Relaxed structures: GaAlPAs

Films of GaAlPAs with (11-20) faces were cut to different thicknesses. Each has the bulk's composition, and bare surfaces. Indices refer to the conventional cell of the ordered crystal (P3m1). The in-plane lattice was held at the bulk's, and all atoms relaxed.

GaAlPAs (P3m1), relaxed in HSE06 (VASP):
{"group": "P3m1", "cell": {"a": 3.93, "c": 6.465}, "sites": [["Al", "1b", "1/3", "2/3", 0.9915], ["As", "1b", "1/3", "2/3", 0.373], ["Ga", "1c", "2/3", "1/3", 0.5079], ["P", "1c", "2/3", "1/3", 0.8756]]}

The (11-20) surface of GaAlPAs (P3m1), 3.9 Å film, relaxed in HSE06 (VASP):
8
Lattice="6.4658 0 0 0 6.8071 0 0 0 14.9615" pbc="T T F"
As 4.161 1.089 6.233
P 0.933 5.736 6.397
Al 6.37 0.837 7.164
Ga 3.097 5.953 7.17
Ga 3.097 2.55 7.792
Al 6.37 4.24 7.797
P 0.933 2.332 8.564
As 4.161 4.492 8.729

The (11-20) surface of GaAlPAs (P3m1), 3.9 Å film, relaxed in PBEsol (VASP):
8
Lattice="6.4553 0 0 0 6.7947 0 0 0 14.9615" pbc="T T F"
As 4.15 1.083 6.223
P 0.938 5.732 6.368
Al 6.361 0.837 7.182
Ga 3.088 5.938 7.174
Ga 3.088 2.54 7.787
Al 6.361 4.234 7.779
P 0.938 2.334 8.593
As 4.15 4.481 8.738

The (11-20) surface of GaAlPAs (P3m1), 3.9 Å film, relaxed in r2SCAN (VASP):
8
Lattice="6.4649 0 0 0 6.7976 0 0 0 14.9615" pbc="T T F"
As 4.159 1.089 6.24
P 0.935 5.726 6.4
Al 6.37 0.835 7.163
Ga 3.095 5.945 7.167
Ga 3.095 2.546 7.794
Al 6.37 4.234 7.798
P 0.935 2.328 8.561
As 4.159 4.488 8.721

The (11-20) surface of GaAlPAs (P3m1), 5.9 Å film, relaxed in HSE06 (VASP):
12
Lattice="6.4658 0 0 0 6.8071 0 0 0 16.923" pbc="T T F"
As 4.075 1.297 6.238
P 0.849 5.564 6.382
Ga 3.061 6.012 6.835
Al 6.343 0.786 6.89
Ga 3.326 2.159 8.461
P 0.891 2.256 8.461
As 4.147 4.518 8.461
Al 0.199 4.591 8.461
Al 6.343 0.786 10.033
Ga 3.061 6.012 10.088
P 0.849 5.564 10.541
As 4.075 1.297 10.685

The (11-20) surface of GaAlPAs (P3m1), 5.9 Å film, relaxed in PBEsol (VASP):
12
Lattice="6.4553 0 0 0 6.7947 0 0 0 16.923" pbc="T T F"
As 4.057 1.304 6.231
P 0.851 5.545 6.364
Al 6.327 0.777 6.906
Ga 3.05 6.009 6.854
Ga 3.322 2.139 8.461
P 0.903 2.26 8.461
As 4.146 4.502 8.461
Al 0.215 4.597 8.461
Al 6.327 0.777 10.017
Ga 3.05 6.009 10.069
P 0.851 5.545 10.559
As 4.057 1.304 10.692

The (11-20) surface of GaAlPAs (P3m1), 5.9 Å film, relaxed in r2SCAN (VASP):
12
Lattice="6.4649 0 0 0 6.7976 0 0 0 16.923" pbc="T T F"
As 4.072 1.293 6.241
P 0.852 5.559 6.385
Ga 3.059 6.003 6.839
Al 6.343 0.789 6.885
Ga 3.323 2.156 8.461
P 0.893 2.252 8.461
As 4.147 4.509 8.461
Al 0.197 4.58 8.461
Al 6.343 0.789 10.038
Ga 3.059 6.003 10.084
P 0.852 5.559 10.538
As 4.072 1.293 10.682

The (11-20) surface of GaAlPAs (P3m1), 7.8 Å film, relaxed in HSE06 (VASP):
16
Lattice="6.4658 0 0 0 6.8071 0 0 0 18.8844" pbc="T T F"
As 4.066 1.26 6.202
P 0.838 5.604 6.406
Ga 3.035 6.032 6.933
Al 6.291 0.779 6.998
Ga 3.273 2.213 8.328
Al 0.153 4.554 8.391
P 0.875 2.265 8.477
As 4.126 4.521 8.484
As 4.126 1.118 10.4
P 0.875 5.669 10.407
Al 0.153 1.151 10.493
Ga 3.273 5.616 10.556
Al 6.291 4.182 11.886
Ga 3.035 2.629 11.951
P 0.838 2.2 12.478
As 4.066 4.664 12.683

The (11-20) surface of GaAlPAs (P3m1), 7.8 Å film, relaxed in PBEsol (VASP):
16
Lattice="6.4553 0 0 0 6.7947 0 0 0 18.8844" pbc="T T F"
As 4.049 1.266 6.199
P 0.84 5.588 6.392
Al 6.269 0.765 7.027
Ga 3.023 6.032 6.957
Ga 3.269 2.199 8.335
Al 0.164 4.554 8.391
P 0.883 2.267 8.481
As 4.122 4.507 8.486
As 4.122 1.11 10.399
P 0.883 5.664 10.403
Al 0.164 1.157 10.493
Ga 3.269 5.597 10.55
Ga 3.023 2.635 11.928
Al 6.269 4.162 11.858
P 0.84 2.191 12.493
As 4.049 4.663 12.686

The (11-20) surface of GaAlPAs (P3m1), 7.8 Å film, relaxed in r2SCAN (VASP):
16
Lattice="6.4649 0 0 0 6.7976 0 0 0 18.8844" pbc="T T F"
As 4.063 1.261 6.211
P 0.841 5.598 6.409
Ga 3.035 6.021 6.925
Al 6.295 0.784 6.988
Ga 3.27 2.206 8.339
Al 0.15 4.547 8.391
P 0.875 2.261 8.477
As 4.124 4.512 8.475
As 4.124 1.114 10.409
P 0.875 5.66 10.408
Al 0.15 1.148 10.494
Ga 3.27 5.605 10.546
Al 6.295 4.183 11.897
Ga 3.035 2.622 11.959
P 0.841 2.2 12.475
As 4.063 4.66 12.673
